Relaxed structures: PtB

Films of PtB with (11-20) faces were cut to different thicknesses. Each has the bulk's composition, and bare surfaces. The in-plane lattice was held at the bulk's, and all atoms relaxed.

The (11-20) surface of PtB (P-3m1), 4.6 Å film, relaxed in r2SCAN:
12
Lattice="5.6197 0 0 0 5.3515 0 0 0 16.0685" pbc="T T F"
Pt 4.421 0.745 6.521
Pt 1.199 4.606 6.521
B 2.357 0.878 6.591
B 3.262 4.473 6.591
B 3.335 1.745 8.034
Pt 1.15 1.881 8.034
Pt 4.469 3.471 8.034
B 2.285 3.606 8.034
Pt 4.421 0.745 9.548
B 2.357 0.878 9.477
B 3.262 4.473 9.477
Pt 1.199 4.606 9.548

The (11-20) surface of PtB (P-3m1), 4.6 Å film, relaxed in PBEsol:
12
Lattice="5.5951 0 0 0 5.3147 0 0 0 16.0685" pbc="T T F"
Pt 4.415 0.757 6.546
Pt 1.18 4.558 6.546
B 2.349 0.866 6.591
B 3.246 4.449 6.591
B 3.303 1.75 8.034
Pt 1.132 1.85 8.034
Pt 4.463 3.465 8.034
B 2.292 3.565 8.034
Pt 4.415 0.757 9.523
B 2.349 0.866 9.477
B 3.246 4.449 9.477
Pt 1.18 4.558 9.523

The (11-20) surface of PtB (P-3m1), 6.1 Å film, relaxed in r2SCAN:
16
Lattice="5.6197 0 0 0 5.3515 0 0 0 17.6027" pbc="T T F"
B 2.369 0.811 6.545
B 3.25 4.54 6.545
Pt 4.435 0.839 6.646
Pt 1.185 4.512 6.646
Pt 1.166 1.831 7.834
Pt 4.453 3.52 7.834
B 3.304 1.786 8.11
B 2.316 3.566 8.11
B 2.316 0.89 9.493
B 3.304 4.462 9.493
Pt 4.453 0.844 9.768
Pt 1.166 4.507 9.768
Pt 1.185 1.836 10.957
Pt 4.435 3.515 10.957
B 3.25 1.864 11.058
B 2.369 3.487 11.058

The (11-20) surface of PtB (P-3m1), 6.1 Å film, relaxed in PBEsol:
16
Lattice="5.5951 0 0 0 5.3147 0 0 0 17.6027" pbc="T T F"
B 2.363 0.813 6.57
B 3.233 4.502 6.57
Pt 4.427 0.829 6.672
Pt 1.168 4.486 6.672
Pt 1.143 1.815 7.868
Pt 4.452 3.5 7.868
B 3.273 1.782 8.108
B 2.322 3.532 8.108
B 2.322 0.875 9.495
B 3.273 4.44 9.495
Pt 4.452 0.843 9.734
Pt 1.143 4.472 9.734
Pt 1.168 1.829 10.93
Pt 4.427 3.486 10.93
B 3.233 1.845 11.032
B 2.363 3.47 11.032

The (11-20) surface of PtB (P-3m1), 7.7 Å film, relaxed in r2SCAN:
20
Lattice="5.6197 0 0 0 5.3515 0 0 0 19.137" pbc="T T F"
B 2.359 0.832 6.543
B 3.261 4.519 6.543
Pt 4.424 0.82 6.587
Pt 1.195 4.532 6.587
Pt 1.143 1.817 7.898
Pt 4.476 3.535 7.898
B 3.281 1.805 8.029
B 2.338 3.547 8.029
B 2.258 0.949 9.568
Pt 4.407 0.874 9.568
B 3.361 4.403 9.568
Pt 1.213 4.477 9.568
B 3.281 1.805 11.108
B 2.338 3.547 11.108
Pt 1.143 1.817 11.239
Pt 4.476 3.535 11.239
Pt 4.424 0.82 12.55
Pt 1.195 4.532 12.55
B 2.359 0.832 12.594
B 3.261 4.519 12.594

The (11-20) surface of PtB (P-3m1), 7.7 Å film, relaxed in PBEsol:
20
Lattice="5.5951 0 0 0 5.3147 0 0 0 19.137" pbc="T T F"
B 2.356 0.833 6.57
Pt 4.417 0.81 6.624
Pt 1.178 4.505 6.624
B 3.239 4.482 6.57
Pt 1.126 1.797 7.928
Pt 4.469 3.518 7.928
B 3.259 1.798 8.046
B 2.336 3.517 8.046
B 2.27 0.93 9.568
Pt 4.412 0.872 9.568
Pt 1.183 4.443 9.568
B 3.325 4.385 9.568
B 3.259 1.798 11.091
B 2.336 3.517 11.091
Pt 1.126 1.797 11.209
Pt 4.469 3.518 11.209
Pt 4.417 0.81 12.513
Pt 1.178 4.505 12.513
B 2.356 0.833 12.567
B 3.239 4.482 12.567

The (11-20) surface of PtB (P-3m1), 9.2 Å film, relaxed in r2SCAN:
24
Lattice="5.6197 0 0 0 5.3515 0 0 0 20.6712" pbc="T T F"
B 2.366 0.818 6.537
B 3.254 4.533 6.537
Pt 4.426 0.841 6.619
Pt 1.193 4.51 6.619
Pt 1.145 1.81 7.866
Pt 4.475 3.542 7.866
B 3.274 1.814 8.052
B 2.346 3.537 8.052
B 2.295 0.889 9.503
B 3.325 4.462 9.503
Pt 4.438 0.908 9.622
Pt 1.182 4.444 9.622
Pt 1.182 1.768 11.049
Pt 4.438 3.584 11.049
B 3.325 1.786 11.168
B 2.295 3.565 11.168
B 2.346 0.861 12.62
B 3.274 4.49 12.62
Pt 4.475 0.866 12.805
Pt 1.145 4.485 12.805
Pt 1.193 1.835 14.052
B 3.254 1.857 14.135
B 2.366 3.494 14.135
Pt 4.426 3.517 14.052

The (11-20) surface of PtB (P-3m1), 9.2 Å film, relaxed in PBEsol:
24
Lattice="5.5951 0 0 0 5.3147 0 0 0 20.6712" pbc="T T F"
B 2.366 0.824 6.573
B 3.229 4.491 6.573
Pt 4.423 0.82 6.665
Pt 1.172 4.494 6.665
Pt 1.128 1.796 7.907
Pt 4.467 3.519 7.907
B 3.251 1.804 8.07
B 2.344 3.51 8.07
B 2.297 0.888 9.525
B 3.298 4.427 9.525
Pt 4.435 0.895 9.618
Pt 1.16 4.419 9.618
Pt 1.16 1.762 11.054
B 3.298 1.77 11.147
B 2.297 3.545 11.147
Pt 4.435 3.553 11.054
B 2.344 0.853 12.601
B 3.251 4.462 12.601
Pt 4.467 0.861 12.764
Pt 1.128 4.454 12.764
Pt 1.172 1.837 14.007
Pt 4.423 3.478 14.007
B 3.229 1.834 14.098
B 2.366 3.481 14.098
